Relaxed structures: LaLuO3

A uniaxial stress strained LaLuO3 along [11-20]. Positive strain is tensile. Indices refer to the conventional cell of the ordered crystal (P3m1). The atoms and the rest of the lattice relaxed, so that the only stress is the imposed one.

LaLuO3 (P3m1), -1.5% uniaxial strain along [11-20], relaxed in PBEsol (VASP):
{"group": "Cm", "cell": {"a": 6.585, "b": 3.691, "c": 5.882, "beta": 91.06}, "sites": [["La", "2a", 0.3296, 0, 0.2259], ["Lu", "2a", 0.008, 0, 0.7349], ["O", "2a", 0.0028, 0, 0.3702], ["O", "2a", 0.1586, 0.5, 0.9979], ["O", "2a", 0.3344, 0, 0.6712]]}

LaLuO3 (P3m1), -0.75% uniaxial strain along [11-20], relaxed in PBEsol (VASP):
{"group": "Cm", "cell": {"a": 6.537, "b": 3.72, "c": 5.876, "beta": 90.53}, "sites": [["La", "2a", 0.3315, 0, 0.2256], ["Lu", "2a", 0.0039, 0, 0.735], ["O", "2a", 0.0014, 0, 0.3702], ["O", "2a", 0.1627, 0.5, 0.9977], ["O", "2a", 0.3339, 0, 0.6714]]}

LaLuO3 (P3m1), +0.75% uniaxial strain along [11-20], relaxed in PBEsol (VASP):
{"group": "Cm", "cell": {"a": 6.449, "b": 3.776, "c": 5.871, "beta": 90.52}, "sites": [["La", "2a", 0.1648, 0.5, 0.2256], ["Lu", "2a", 0.0037, 0, 0.735], ["O", "2a", 0.0014, 0, 0.3701], ["O", "2a", 0.1671, 0.5, 0.6715], ["O", "2a", 0.3296, 0, 0.9978]]}

LaLuO3 (P3m1), +1.5% uniaxial strain along [11-20], relaxed in PBEsol (VASP):
{"group": "Cm", "cell": {"a": 6.411, "b": 3.804, "c": 5.871, "beta": 91.0}, "sites": [["La", "2a", 0.163, 0.5, 0.2257], ["Lu", "2a", 0.0072, 0, 0.7348], ["O", "2a", 0.0028, 0, 0.3699], ["O", "2a", 0.1675, 0.5, 0.6715], ["O", "2a", 0.3262, 0, 0.9981]]}

LaLuO3 (P3m1), +1.5% uniaxial strain along [11-20], relaxed in r2SCAN (GPAW):
{"group": "Cm", "cell": {"a": 6.435, "b": 3.824, "c": 5.958, "beta": 91.16}, "sites": [["La", "2a", 0.1626, 0.5, 0.2254], ["Lu", "2a", 0.0083, 0, 0.7333], ["O", "2a", 0.003, 0, 0.3719], ["O", "2a", 0.1679, 0.5, 0.6724], ["O", "2a", 0.3248, 0, 0.997]]}

LaLuO3 (P3m1), +1.5% uniaxial strain along [11-20], other dimensions held, relaxed in PBEsol (VASP):
{"group": "Cm", "cell": {"a": 6.491, "b": 3.804, "c": 5.873, "beta": 90.0}, "sites": [["La", "2a", 0.1654, 0.5, 0.2253], ["Lu", "2a", 0.0027, 0, 0.7338], ["O", "2a", 0.0013, 0, 0.3694], ["O", "2a", 0.1669, 0.5, 0.6724], ["O", "2a", 0.3305, 0, 0.9991]]}
